Relaxed structures: TcN

The crystal structure of TcN was changed from NiAs type to Pm-3m, rocksalt or zinc blende. The composition was held, and the atoms and the lattice relaxed within each structure's symmetry.

TcN (P63/mmc), unstable to distortion according to a learned potential, relaxed in vdW-DF2 (SIESTA):
{"group": "P6_3/mmc", "cell": {"a": 2.921, "c": 5.757}, "sites": [["N", "2c", "1/3", "2/3", 0.25], ["Tc", "2a", 0, 0, 0]]}

TcN (Pm-3m), relaxed in PBE (VASP):
{"group": "Pm-3m", "cell": {"a": 4.031}, "sites": [["N", "3d", 0, 0, 0.5], ["Tc", "3c", 0, 0.5, 0.5]]}

TcN (Pm-3m), relaxed in vdW-DF2 (SIESTA):
{"group": "Pm-3m", "cell": {"a": 4.142}, "sites": [["N", "3d", 0, 0, 0.5], ["Tc", "3c", 0, 0.5, 0.5]]}

TcN (Fm-3m), unstable to distortion according to a learned potential, relaxed in PBE (VASP):
{"group": "Fm-3m", "cell": {"a": 4.3}, "sites": [["N", "4b", 0, 0, 0.5], ["Tc", "4a", 0, 0, 0]]}

TcN (Fm-3m), unstable to distortion according to a learned potential, relaxed in vdW-DF2 (SIESTA):
{"group": "Fm-3m", "cell": {"a": 4.45}, "sites": [["N", "4b", 0, 0, 0.5], ["Tc", "4a", 0, 0, 0]]}

TcN (F-43m), unstable to distortion according to a learned potential, relaxed in PBE (VASP):
{"group": "F-43m", "cell": {"a": 4.568}, "sites": [["N", "4d", 0.25, 0.25, 0.75], ["Tc", "4a", 0, 0, 0]]}

TcN (F-43m), unstable to distortion according to a learned potential, relaxed in vdW-DF2 (SIESTA):
{"group": "F-43m", "cell": {"a": 4.707}, "sites": [["N", "4d", 0.25, 0.25, 0.75], ["Tc", "4a", 0, 0, 0]]}
